Relaxed structures: RhNiCuZn

In RhNiCuZn, one Cu atom in 8 was replaced by Mn, Co or Cd. All runs used one cell of 32 atoms, in which the atoms and the lattice relaxed.

RhNiCuZn (F-43m), relaxed in PBEsol:
{"group": "F-43m", "cell": {"a": 5.783}, "sites": [["Cu", "4d", 0.25, 0.25, 0.75], ["Ni", "4a", 0, 0, 0], ["Rh", "4b", 0, 0, 0.5], ["Zn", "4c", 0.25, 0.25, 0.25]]}

RhNiCuZn (F-43m), relaxed in HSE06:
{"group": "F-43m", "cell": {"a": 5.833}, "sites": [["Cu", "4d", 0.25, 0.25, 0.75], ["Ni", "4a", 0, 0, 0], ["Rh", "4b", 0, 0, 0.5], ["Zn", "4c", 0.25, 0.25, 0.25]]}

RhNiCuZn (F-43m), relaxed in HSEsol:
{"group": "F-43m", "cell": {"a": 5.767}, "sites": [["Cu", "4d", 0.25, 0.25, 0.75], ["Ni", "4a", 0, 0, 0], ["Rh", "4b", 0, 0, 0.5], ["Zn", "4c", 0.25, 0.25, 0.25]]}

Mn substituting for Cu in RhNiCuZn (F-43m), 1 in 8, spin-polarized, relaxed in r2SCAN:
{"group": "F-43m", "cell": {"a": 11.636}, "sites": [["Cu", "4c", 0.25, 0.25, 0.25], ["Cu", "24f", 0, 0, 0.2495], ["Mn", "4d", 0.25, 0.25, 0.75], ["Ni", "16e", 0.1239, 0.1239, 0.6239], ["Ni", "16e", 0.125, 0.125, 0.125], ["Rh", "16e", 0.1247, 0.1247, 0.3753], ["Rh", "16e", 0.1247, 0.1247, 0.8753], ["Zn", "4a", 0, 0, 0], ["Zn", "4b", 0, 0, 0.5], ["Zn", "24g", 0.0007, 0.25, 0.25]]}

Mn substituting for Cu in RhNiCuZn (F-43m), 1 in 8, spin-polarized, relaxed in PBEsol:
{"group": "F-43m", "cell": {"a": 11.572}, "sites": [["Cu", "4c", 0.25, 0.25, 0.25], ["Cu", "24f", 0, 0, 0.2494], ["Mn", "4d", 0.25, 0.25, 0.75], ["Ni", "16e", 0.1245, 0.1245, 0.1245], ["Ni", "16e", 0.1253, 0.1253, 0.6253], ["Rh", "16e", 0.1246, 0.1246, 0.3754], ["Rh", "16e", 0.1266, 0.1266, 0.8734], ["Zn", "4a", 0, 0, 0], ["Zn", "4b", 0, 0, 0.5], ["Zn", "24g", 0.0015, 0.25, 0.25]]}

Co substituting for Cu in RhNiCuZn (F-43m), 1 in 8, spin-polarized, relaxed in r2SCAN:
{"group": "F-43m", "cell": {"a": 11.617}, "sites": [["Co", "4d", 0.25, 0.25, 0.75], ["Cu", "4c", 0.25, 0.25, 0.25], ["Cu", "24f", 0, 0, 0.2491], ["Ni", "16e", 0.1244, 0.1244, 0.1244], ["Ni", "16e", 0.1256, 0.1256, 0.6256], ["Rh", "16e", 0.1244, 0.1244, 0.3756], ["Rh", "16e", 0.1269, 0.1269, 0.8731], ["Zn", "4a", 0, 0, 0], ["Zn", "4b", 0, 0, 0.5], ["Zn", "24g", 0.0022, 0.25, 0.25]]}

Co substituting for Cu in RhNiCuZn (F-43m), 1 in 8, spin-polarized, relaxed in PBEsol:
{"group": "F-43m", "cell": {"a": 11.566}, "sites": [["Co", "4d", 0.25, 0.25, 0.75], ["Cu", "4c", 0.25, 0.25, 0.25], ["Cu", "24f", 0, 0, 0.2489], ["Ni", "16e", 0.1245, 0.1245, 0.1245], ["Ni", "16e", 0.1251, 0.1251, 0.6251], ["Rh", "16e", 0.1245, 0.1245, 0.3755], ["Rh", "16e", 0.1275, 0.1275, 0.8725], ["Zn", "4a", 0, 0, 0], ["Zn", "4b", 0, 0, 0.5], ["Zn", "24g", 0.0018, 0.25, 0.25]]}

Cd substituting for Cu in RhNiCuZn (F-43m), 1 in 8, relaxed in r2SCAN:
{"group": "F-43m", "cell": {"a": 11.68}, "sites": [["Cd", "4d", 0.25, 0.25, 0.75], ["Cu", "4c", 0.25, 0.25, 0.25], ["Cu", "24f", 0, 0, 0.2507], ["Ni", "16e", 0.1209, 0.1209, 0.6209], ["Ni", "16e", 0.1251, 0.1251, 0.1251], ["Rh", "16e", 0.1208, 0.1208, 0.8792], ["Rh", "16e", 0.1251, 0.1251, 0.3749], ["Zn", "4a", 0, 0, 0], ["Zn", "4b", 0, 0, 0.5], ["Zn", "24g", 0.001, 0.25, 0.25]]}

Cd substituting for Cu in RhNiCuZn (F-43m), 1 in 8, relaxed in PBEsol:
{"group": "F-43m", "cell": {"a": 11.637}, "sites": [["Cd", "4d", 0.25, 0.25, 0.75], ["Cu", "4c", 0.25, 0.25, 0.25], ["Cu", "24f", 0, 0, 0.2507], ["Ni", "16e", 0.121, 0.121, 0.621], ["Ni", "16e", 0.1252, 0.1252, 0.1252], ["Rh", "16e", 0.1209, 0.1209, 0.8791], ["Rh", "16e", 0.1251, 0.1251, 0.3749], ["Zn", "4a", 0, 0, 0], ["Zn", "4b", 0, 0, 0.5], ["Zn", "24g", 0.0008, 0.25, 0.25]]}

Cd substituting for Cu in RhNiCuZn (F-43m), 1 in 8, relaxed in HSE06:
{"group": "F-43m", "cell": {"a": 11.738}, "sites": [["Cd", "4d", 0.25, 0.25, 0.75], ["Cu", "4c", 0.25, 0.25, 0.25], ["Cu", "24f", 0, 0, 0.2507], ["Ni", "16e", 0.1214, 0.1214, 0.6214], ["Ni", "16e", 0.1249, 0.1249, 0.1249], ["Rh", "16e", 0.1211, 0.1211, 0.8789], ["Rh", "16e", 0.1251, 0.1251, 0.3749], ["Zn", "4a", 0, 0, 0], ["Zn", "4b", 0, 0, 0.5], ["Zn", "24g", 0.0013, 0.25, 0.25]]}

Cd substituting for Cu in RhNiCuZn (F-43m), 1 in 8, relaxed in HSEsol:
{"group": "F-43m", "cell": {"a": 11.604}, "sites": [["Cd", "4d", 0.25, 0.25, 0.75], ["Cu", "4c", 0.25, 0.25, 0.25], ["Cu", "24f", 0, 0, 0.2508], ["Ni", "16e", 0.1214, 0.1214, 0.6214], ["Ni", "16e", 0.1249, 0.1249, 0.1249], ["Rh", "16e", 0.1211, 0.1211, 0.8789], ["Rh", "16e", 0.1251, 0.1251, 0.3749], ["Zn", "4a", 0, 0, 0], ["Zn", "4b", 0, 0, 0.5], ["Zn", "24g", 0.0011, 0.25, 0.25]]}
